Relaxed structures: Cu2HfP2

Films of Cu2HfP2 were cut with (0001) or (10-11) faces. Each has the bulk's composition, and bare surfaces. Indices refer to the conventional cell of the ordered crystal (P-3m1). The in-plane lattice was held at the bulk's, and all atoms relaxed.

Cu2HfP2 (P-3m1), relaxed in PBEsol (GPAW):
{"group": "P-3m1", "cell": {"a": 3.77, "c": 6.084}, "sites": [["Cu", "2d", "1/3", "2/3", 0.6385], ["Hf", "1a", 0, 0, 0], ["P", "2d", "1/3", "2/3", 0.2478]]}

The (0001) surface of Cu2HfP2 (P-3m1), 12.1 Å film, relaxed in PBEsol (GPAW):
10
Lattice="3.7691 0 0 -1.8845 3.2641 0 0 0 23.4467" pbc="T T F"
Cu 1.885 1.088 6.84
P 0 2.176 7.086
Hf 0 0 8.69
P 1.885 1.088 10.185
Cu 0 2.176 10.882
Cu 1.885 1.088 12.565
P 0 2.176 13.261
Hf 0 0 14.757
P 1.885 1.088 16.36
Cu 0 2.176 16.607

The (10-11) surface of Cu2HfP2 (P-3m1), 8.6 Å film, relaxed in PBEsol (GPAW):
15
Lattice="3.7691 0 0 -1.8845 6.905 0 0 0 21.141" pbc="T T F"
P 0 6.377 6.33
Cu 1.885 6.199 7.619
Cu 0 4.7 7.949
Hf 1.885 1.302 8.044
P 1.885 3.733 8.655
P 0 0.673 9.556
Cu 1.885 5.356 10.24
Hf 0 3.091 10.571
Cu 1.885 0.825 10.901
P 0 5.508 11.585
P 1.885 2.448 12.486
Hf 1.885 4.879 13.097
Cu 0 1.481 13.192
Cu 0 6.887 13.522
P 1.885 6.709 14.811
